Relaxed structures: Ba3Nb2O8

In Ba3Nb2O8, every Nb atom was replaced by P, V or As. Each began in the structure of Ba3Nb2O8, and the atoms and the lattice relaxed within its symmetry.

Ba3Nb2O8 (R-3m), relaxed in rSCAN (VASP):
{"group": "R-3m", "cell": {"a": 6.049, "c": 21.318}, "sites": [["Ba", "3a", 0, 0, 0], ["Ba", "6c", 0, 0, 0.1992], ["Nb", "6c", 0, 0, 0.4056], ["O", "6c", 0, 0, 0.3195], ["O", "18h", 0.0003, 0.5001, 0.2321]]}

Ba3P2O8 (R-3m), relaxed in HSE06 (VASP):
{"group": "R-3m", "cell": {"a": 5.619, "c": 21.035}, "sites": [["Ba", "3a", 0, 0, 0], ["Ba", "6c", 0, 0, 0.2095], ["O", "6c", 0, 0, 0.3344], ["O", "18h", 0.0346, 0.5173, 0.2345], ["P", "6c", 0, 0, 0.4071]]}

Ba3P2O8 (R-3m), relaxed in PBEsol (VASP):
{"group": "R-3m", "cell": {"a": 5.57, "c": 20.87}, "sites": [["Ba", "3a", 0, 0, 0], ["Ba", "6c", 0, 0, 0.2084], ["O", "6c", 0, 0, 0.3334], ["O", "18h", 0.0294, 0.5147, 0.2337], ["P", "6c", 0, 0, 0.4075]]}

Ba3V2O8 (R-3m), relaxed in HSE06 (VASP):
{"group": "R-3m", "cell": {"a": 5.809, "c": 21.244}, "sites": [["Ba", "3a", 0, 0, 0], ["Ba", "6c", 0, 0, 0.2051], ["O", "6c", 0, 0, 0.3276], ["O", "18h", 0.0132, 0.5066, 0.2327], ["V", "6c", 0, 0, 0.407]]}

Ba3As2O8 (R-3m), relaxed in HSE06 (VASP):
{"group": "R-3m", "cell": {"a": 5.81, "c": 21.221}, "sites": [["As", "6c", 0, 0, 0.4068], ["Ba", "3a", 0, 0, 0], ["Ba", "6c", 0, 0, 0.2062], ["O", "6c", 0, 0, 0.3273], ["O", "18h", 0.0151, 0.5075, 0.2329]]}

Ba3As2O8 (R-3m), relaxed in rSCAN (VASP):
{"group": "R-3m", "cell": {"a": 5.781, "c": 21.245}, "sites": [["As", "6c", 0, 0, 0.4071], ["Ba", "3a", 0, 0, 0], ["Ba", "6c", 0, 0, 0.2058], ["O", "6c", 0, 0, 0.3274], ["O", "18h", 0.0129, 0.5065, 0.2325]]}

Ba3As2O8 (R-3m), held on the lattice of Ba3Nb2O8, relaxed in HSE06 (VASP):
{"group": "R-3m", "cell": {"a": 6.092, "c": 21.187}, "sites": [["As", "6c", 0, 0, 0.4062], ["Ba", "3a", 0, 0, 0], ["Ba", "6c", 0, 0, 0.2073], ["O", "6c", 0, 0, 0.3263], ["O", "18h", 0.026, 0.513, 0.2346]]}

Ba3As2O8 (R-3m), held on the lattice of Ba3Nb2O8, relaxed in PBEsol (VASP):
{"group": "R-3m", "cell": {"a": 6.007, "c": 21.167}, "sites": [["As", "6c", 0, 0, 0.4068], ["Ba", "3a", 0, 0, 0], ["Ba", "6c", 0, 0, 0.2065], ["O", "6c", 0, 0, 0.3259], ["O", "18h", 0.0183, 0.5092, 0.2334]]}

Ba3As2O8 (R-3m), held on the lattice of Ba3Nb2O8, relaxed in r2SCAN (VASP):
{"group": "R-3m", "cell": {"a": 6.059, "c": 21.353}, "sites": [["As", "6c", 0, 0, 0.4067], ["Ba", "3a", 0, 0, 0], ["Ba", "6c", 0, 0, 0.2071], ["O", "6c", 0, 0, 0.3271], ["O", "18h", 0.0234, 0.5117, 0.2339]]}
